Relaxed structures: Hf2Zr2C3N

In Hf2Zr2C3N, one C atom in 12 (next to 3 Hf and 3 Zr) was replaced by B or Cl. All runs used one cell of 32 atoms, in which the atoms and the lattice relaxed.

B substituting for C (next to 3 Hf and 3 Zr) in Hf2Zr2C3N (R-3m), 1 in 12, relaxed in PBEsol (Quantum ESPRESSO):
{"group": "R3m", "cell": {"a": 6.543, "c": 32.041}, "sites": [["B", "3a", 0, 0, 0.7483], ["C", "3a", 0, 0, 0.2524], ["C", "3a", 0, 0, 0.5004], ["C", "9b", 0.0002, 0.5001, 0.2527], ["C", "9b", 0.1667, 0.3334, 0.0807], ["C", "9b", 0.1671, 0.3342, 0.8337], ["Hf", "3a", 0, 0, 0.3757], ["Hf", "3a", 0, 0, 0.6246], ["Hf", "9b", 0.1671, 0.3342, 0.9579], ["Hf", "9b", 0.1683, 0.3366, 0.7082], ["N", "3a", 0, 0, 0.9995], ["N", "9b", 0.0022, 0.5011, 0.9995], ["Zr", "3a", 0, 0, 0.1248], ["Zr", "3a", 0, 0, 0.875], ["Zr", "9b", 0.0008, 0.5004, 0.8752], ["Zr", "9b", 0.0033, 0.5016, 0.1253]]}

Cl substituting for C (next to 3 Hf and 3 Zr) in Hf2Zr2C3N (R-3m), 1 in 12, relaxed in PBEsol (Quantum ESPRESSO):
{"group": "R3m", "cell": {"a": 6.585, "c": 32.119}, "sites": [["C", "3a", 0, 0, 0.4984], ["C", "3a", 0, 0, 0.7476], ["C", "9b", 0.1669, 0.3337, 0.5862], ["C", "9b", 0.1673, 0.3346, 0.0807], ["C", "9b", 0.1674, 0.3349, 0.8333], ["Cl", "3a", 0, 0, 0.2523], ["Hf", "3a", 0, 0, 0.3755], ["Hf", "3a", 0, 0, 0.6245], ["Hf", "9b", 0.0013, 0.5006, 0.3762], ["Hf", "9b", 0.0265, 0.5132, 0.6282], ["N", "3a", 0, 0, 0.0017], ["N", "9b", 0.0014, 0.5007, 0.9999], ["Zr", "3a", 0, 0, 0.1249], ["Zr", "3a", 0, 0, 0.8752], ["Zr", "9b", 0.1678, 0.3357, 0.457], ["Zr", "9b", 0.176, 0.352, 0.2051]]}
